Magnetic moments of Y3BiMn4O14 (R-3m)

The starting structure is that of Y3BiRu4O14 (R-3m), with Ru replaced by Mn.

VASP relaxed the atoms and the lattice in PBE+U, with PBE PAW potentials (O, Mn_pv, Y_sv, Bi), a 520 eV cutoff, Gaussian smearing of 0.05 eV, U = 3.9 eV on Mn d and 4×4×4 k-points along the computed cell's own vectors. r2SCAN was run once at that geometry, with no U, from the same starting spins. The spins are collinear and spin–orbit coupling is left out, so no moment has an orbital part. An atom's moment is the part within a sphere round it, so the atoms' moments needn't add up to the cell's. In a test, such moments on V to Ni lay typically 0.2 to 0.4 μB from measured ordered moments. In a test, a search of spin orders like the one below ended with antiparallel spins for three in four known antiferromagnets, and with parallel ones for seven in eight ferromagnets.

Computing times, on virtual CPUs of a shared server
Method | k-points | Work | Runs | Total CPU time
PBE+U (VASP) | 4×4×4 | 1 cell of 22 atoms, relaxed | 4 | 79 min
r2SCAN (VASP) | 4×4×4 | 1 cell of 22 atoms, fixed geometry | 1 | 34 min
A total includes any relaxation, mostly from another method's geometry, and further runs for band edges, spin states, other properties or references, whose cells and meshes can differ.

The PBE+U formation energy is against the pure elements, each relaxed by the same method but with no U on Mn. It includes the fitted corrections of Wang et al. (2021) that the Materials Project uses: −0.687 eV for each O and −1.668 eV for each Mn. In a test on known compounds, such values lay typically 0.05 eV per atom from measured enthalpies, and over 0.18 in one case of ten. It doesn't show whether the crystal is stable against other compounds.

The crystal is trigonal (R-3m). Its 22-atom cell in extended XYZ format, in Å:
22
Lattice="3.5735 2.0631 5.8002 -3.5735 2.0631 5.8002 0 -4.1263 5.8002" pbc="T T T"
O 0 -1.683 9.689
O -1.457 0.841 9.689
O 1.457 0.841 9.689
O 0 1.651 12.076
O 1.43 -0.826 12.076
O -1.43 -0.826 12.076
O 0 1.683 7.712
O 1.457 -0.841 7.712
O -1.457 -0.841 7.712
O 0 -1.651 5.324
O -1.43 0.826 5.324
O 1.43 0.826 5.324
O 0 0 2.264
O 0 0 15.137
Mn 0 0 8.7
Mn -1.787 -1.032 5.8
Mn 1.787 -1.032 5.8
Mn 0 2.063 5.8
Y 1.787 1.032 2.9
Y -1.787 1.032 2.9
Y 0 -2.063 2.9
Bi 0 0 0

Spin moments in μB, in the same order of atoms:
PBE+U: −0.09 −0.09 −0.09 −0.09 −0.09 −0.09 −0.09 −0.09 −0.09 −0.09 −0.09 −0.09 0.00 0.00 3.22 3.20 3.20 3.20 0.03 0.03 0.03 0.05
r2SCAN: −0.02 −0.02 −0.02 −0.02 −0.02 −0.02 −0.02 −0.02 −0.02 −0.02 −0.02 −0.02 0.00 0.00 2.98 2.96 2.96 2.96 0.03 0.03 0.03 0.05

Net spin moment of the 22-atom cell: PBE+U gives 12.00 μB, r2SCAN gives 12.00 μB
Formation energy: PBE+U gives −2.613 eV/atom
Volume: PBE+U gives 11.66 Å³ per atom

In PBE+U the state given has parallel spins, and a gap at the computed k-points. Its spins started with sizes of 5 μB on Mn. The crystal was first relaxed from a start with parallel spins, and two other patterns of signs were then tried at that geometry. The first state is the one given. The nearest other had antiparallel spins that don't cancel, with a net moment of 6.00 μB for this cell, and lay 15 meV per atom of Mn above it. An order that wasn't tried may lie lower. The relaxation kept the symmetry of the atoms and their starting spins. Any distortions of under 0.02 Å were then averaged out.